Crystal record: Fe4SbAs (Imma)

Fe4SbAs was modelled from Fe2As (P4/nmm) by replacing 50% of the As by Sb in an ordered pattern.

Structure relaxed by r2SCAN in our DFT code. Relaxed separately: the hybrid HSE06 (our DFT code), PBEsol (our DFT code) and the machine-learned potential SevenNet-l3i5.

Computing times, on virtual CPUs of a shared AMD EPYC server
Method | k-points | One run
r2SCAN (our DFT code) | 6×6×6 | 3.5 min on 2 CPUs
r2SCAN (VASP) | 6×6×6 | not given
PBEsol (our DFT code) | 6×6×6 | 2.4 min on 1 CPU
r2SCAN+SOC (VASP) | 6×6×6 | not given
r2SCAN+rVV10 (our DFT code) | 6×6×6 | 4.8 min on 6 CPUs
HSE06 (our DFT code) | 6×6×6 | 2.6 min on 16 CPUs
HSE03 (our DFT code) | 6×6×6 | 2.8 min on 16 CPUs
SevenNet-l3i5 | n/a | under 1 s on 1 CPU
PBEsol+DMFT (w2dynamics) | 6×6×6 | not given
One run is the wall time to compute the 12-atom cell from scratch, at fixed geometry with those k-points, plus any analysis of its bands, orbitals and charges, which differs between methods. DMFT's k-points and times are for primitive cells, which can have fewer atoms, and one run covers its bands and all the iterations of its loop.

r2SCAN tends to overstate a metal's moments. HSE06 tends to make a metal's bands too wide and its moments too large, so a GGA is often nearer to measurement. The density of states is a broadened average over interpolated bands, and can be 20% or more from the value at the Fermi level itself. Bulk Fe4SbAs was computed with parallel spins. At its relaxed geometry under PBEsol, the lower of two antiparallel starts ends within 15 meV per magnetic atom, so the true order is left open. That test may not hold for r2SCAN, which finds much larger moments.

{"space_group": "Imma (No. 74)", "abc_angstrom": [5.569, 5.57, 11.815], "angles": [90, 90, 90], "sites": [["Fe", "8f", 0.2525, 0, 0], ["Fe", "4e", 0, 0.75, 0.131], ["Fe", "4e", 0, 0.25, 0.3769], ["As", "4e", 0, 0.25, 0.6376], ["Sb", "4e", 0, 0.25, 0.1514]]}

Method | Formation energy (eV/atom) | Spin moment per atom (μB) | Volume per atom (Å³) | Density of states within 0.4 eV of E_F (states/eV per atom)
r2SCAN | 0.038 | 1.81 | 15.27 | 0.50
HSE06 | −0.022 | 2.03 | 15.77 | 0.33
PBEsol | 0.025 | 1.36 | 13.91 | 0.97
SevenNet-l3i5 | −0.035 | n/a | 14.59 | n/a

It has no band gap in r2SCAN, and the states at the Fermi level are mainly Fe d. It has none in HSE06 or HSE03 either. Dynamical mean-field theory (PBEsol+DMFT in w2dynamics; U = 6.6 eV and J = 0.82 eV on Fe d; a static U of 2 eV on As p and 2 eV on Sb p) describes the paramagnet at 600 K. Such results depend on U and J, and some true Mott insulators stay metals. The paramagnet is a bad metal, in which d electrons of Fe scatter too strongly to form quasiparticles, so it has no mass enhancement. It has unscreened d moments of up to 2.5 μB.

At 0 K, r2SCAN finds no imaginary vibration at the zone centre, though PBEsol finds almost no stiffness against one strain. In r2SCAN it is unstable against its elements.